Crystal record: AgS4I (I41/a)

AgS4I was modelled from AgS4Br (I41/a; itself made from AgO4I by substitution) by replacing Br by I.

PBEsol: plane-wave DFT (VASP), gave the structure
PET-OMat-S: machine-learned potential, relaxed for itself

Computing times, on virtual CPUs of a shared server
Method | k-points | One run
PBEsol (VASP) | 5×5×5 | 4.9 min on 1 CPU
PET-OMat-S | n/a | under 1 s on 1 CPU
One run is the wall time to compute the 12-atom cell from scratch, at fixed geometry with those k-points, plus any analysis of its bands, orbitals and charges, which differs between methods.

A machine-learned potential finds that this structure, once disturbed, distorts and gains at least 209 meV per atom. The density of states is a broadened average over interpolated bands, and can be 20% or more from the value at the Fermi level itself. The formation energy's elemental references include the I2 molecule and the S8 molecule.

The crystal is tetragonal (I41/a). Its primitive cell in POSCAR format:
AgS4I
1.0
0 -6.0389 0
-6.0389 0 0
3.0194 -3.0194 -8.6788
S I Ag
8 2 2
Direct
0.375 0.5456 0.7802
0.5154 0.375 0.2802
0.2044 0.9052 0.2802
0.8448 0.2346 0.7802
0.9052 0.5154 0.7198
0.5456 0.8448 0.2198
0.2346 0.375 0.2198
0.375 0.2044 0.7198
0.75 0.75 0.5
0 0 0
0.5 0.5 0
0.25 0.25 0.5

Method | Formation energy (eV/atom) | Volume per atom (Å³) | Density of states within 0.4 eV of E_F (states/eV per atom)
PBEsol | 0.243 | 26.37 | 0.63
PET-OMat-S | 0.285 | 30.21 | n/a

It has no band gap in PBEsol, and the states at the Fermi level are mainly S p.

At 0 K, PET-OMat-S finds it unstable, with imaginary vibration at the zone centre (down to 117i cm⁻¹). In PBEsol it is unstable against its elements.